Trigonal PtMnPb2O6 from first principles

PtMnPb2O6 was derived from PtNiPb2O6 (R3) by replacing Ni by Mn.

VASP relaxed the cell in r2SCAN, with PBE PAW potentials (O, Mn_pv, Pt, Pb_d), a 520 eV cutoff, Gaussian smearing of 0.1 eV. That geometry also served for the hybrid HSE06 (VASP). A copy was also relaxed with PBEsol (VASP) and the machine-learned potential PET-OMat-S.

Computing times, on virtual CPUs of a shared Intel Xeon server
Method | k-points | One run
r2SCAN (VASP) | 7×7×7 | not given
PBEsol (VASP) | 7×7×7 | not given
HSE06 (VASP) | 6×6×6 | not given
PET-OMat-S | n/a | under 1 s on 1 CPU
PBEsol+DMFT (w2dynamics) | 8×8×8 | 6.3 min on 8 CPUs
One run is the wall time to compute the 10-atom cell from scratch, at fixed geometry with those k-points, plus any analysis of its bands, orbitals and charges, which differs between methods. HSE06 (VASP) takes its exact exchange from every second k-point along each axis. DMFT's k-points and times are for primitive cells, which can have fewer atoms, and one run covers its bands and all the iterations of its loop.

r2SCAN tends to overstate a metal's moments. The formation energy's elemental references include antiferromagnetic fcc Mn. HSE06 tends to make a metal's bands too wide and its moments too large, so a GGA is often nearer to measurement. The density of states is a broadened average over interpolated bands, and can be 20% or more from the value at the Fermi level itself. The spins were started parallel, and another order may lie lower.

Trigonal, R-3 (No. 148, hexagonal axes), with a = 5.620 Å, c = 13.323 Å
O 18f (0.2383, 0.3468, 0.0820)
Mn 3b (0, 0, 1/2)
Pt 3a (0, 0, 0)
Pb 6c (0, 0, 0.2539)

At 0 K, PET-OMat-S finds a vibration that is very soft or unstable.

Formation energy (eV/atom): r2SCAN gives −1.230, PBEsol gives −1.109
Spin moment per atom (μB): r2SCAN gives 0.30, HSE06 gives 0.30, PBEsol gives 0.30
Volume per atom (Å³): r2SCAN gives 12.15, PBEsol gives 11.90, PET-OMat-S gives 13.16
Bulk modulus (GPa): PET-OMat-S gives 86
Density of states at E_F (states/eV per atom): r2SCAN gives 0.24, HSE06 gives 0.12, PBEsol gives 0.23

It has no band gap in r2SCAN. It has none in HSE06 either. Dynamical mean-field theory (PBEsol+DMFT in w2dynamics; U = 6.8 eV and J = 0.76 eV on Mn d; a static U of 8 eV on O p) describes the paramagnet at 600 K. Such results depend on U and J, and a gap is typically 0.6 eV off. The paramagnet is an insulator, whose states are 9% Mn d just below the gap and 44% just above. It has a gap of about 0.4 eV and unscreened d moments of up to 3.0 μB.